Relaxed structures: MoSi2C3

The amount of Sb in MoSi2C3 was varied, by putting it in place of one Si atom (site 1 of 2) in cells of 24 and 12 atoms. In each cell the atoms and the lattice relaxed.

Sb substituting for Si (site 1 of 2) in MoSi2C3 (P3m1), 12.5% Sb, relaxed in PBE (VASP):
{"group": "P3m1", "cell": {"a": 6.28, "c": 8.224}, "sites": [["C", "1a", 0, 0, 0.0122], ["C", "1b", "1/3", "2/3", 0.664], ["C", "1c", "2/3", "1/3", 0.3488], ["C", "3d", 0.1673, 0.3347, 0.3567], ["C", "3d", 0.3564, 0.1782, 0.6562], ["C", "3d", 0.5009, 0.0017, 0.9699], ["Mo", "1c", "2/3", "1/3", 0.0873], ["Mo", "3d", 0.1745, 0.3489, 0.0959], ["Sb", "1a", 0, 0, 0.7517], ["Si", "1b", "1/3", "2/3", 0.4268], ["Si", "3d", 0.0008, 0.5004, 0.7388], ["Si", "3d", 0.3361, 0.168, 0.419]]}

Sb substituting for Si (site 1 of 2) in MoSi2C3 (P3m1), 25% Sb, relaxed in PBE (VASP):
12
Lattice="3.1778 0 0 -1.5889 2.7521 0 0 0 18.4765" pbc="T T T"
Mo 0 1.835 0.516
C 0 1.835 2.616
Si 1.589 0.917 3.21
C 1.589 0.917 5.076
Sb 0 0 6.189
C 0 0 10.239
Mo 0 1.835 10.979
C 0 1.835 13.096
Si 1.589 0.917 13.665
C 1.589 0.917 15.594
Si 0 0 16.19
C 0 0 18.109
